Tetragonal Ta3NbPd4 from first principles

Ta3NbPd4 was modelled from NbPd (P4/mmm) by replacing 75% of the Nb by Ta in an ordered pattern.

How was it computed?
Structure relaxed by r2SCAN in a DFT program. Relaxed separately: the hybrid HSE06, PBEsol and the machine-learned potential SevenNet-0.

Computing times, on virtual CPUs of a shared Intel Xeon server
Method | k-points | One run
r2SCAN | 8×8×8 | 2.2 min on 1 CPU
PBEsol | 8×8×8 | 74 s on 1 CPU
r2SCAN+D3(BJ)-ATM+SOC | 8×8×8 | 3.3 min on 2 CPUs
HSE06 | 7×7×7 | 1.7 min on 8 CPUs
SevenNet-0 | n/a | under 1 s on 1 CPU
One run is the wall time to compute the 8-atom cell from scratch, at fixed geometry with those k-points, plus any analysis of its bands, orbitals and charges, which differs between methods.

HSE06 tends to make a metal's bands too wide and its moments too large, so a GGA is often nearer to measurement. The density of states is a broadened average over interpolated bands, and can be 20% or more from the value at the Fermi level itself.

Where are the atoms?
The crystal is tetragonal (I4/mmm). Its primitive cell in fractional coordinates:
a, b, c = 5.593, 5.593, 5.701 Å; α, β, γ = 119.37°, 60.63°, 90°
Ta 0 0 0
Ta 0 0.5 0
Ta 0.5 0 0
Nb 0.5 0.5 0
Pd 0 0 0.5
Pd 0 0.5 0.5
Pd 0.5 0 0.5
Pd 0.5 0.5 0.5

What does the calculation predict?
Formation energy (eV/atom): r2SCAN gives −0.289, HSE06 gives −0.358, PBEsol gives −0.331, SevenNet-0 gives −0.248
Volume per atom (Å³): r2SCAN gives 16.06, HSE06 gives 15.98, PBEsol gives 15.76, SevenNet-0 gives 16.57
Bulk modulus (GPa): PBEsol gives 226, SevenNet-0 gives 198
Density of states within 0.4 eV of E_F (states/eV per atom): r2SCAN gives 0.69, HSE06 gives 0.57, PBEsol gives 0.71

It has no band gap in r2SCAN, and the states at the Fermi level are mainly Ta d and Pd d. It has none in HSE06 either.

What is known of its stability?
At 0 K, r2SCAN finds no imaginary vibration at the zone centre.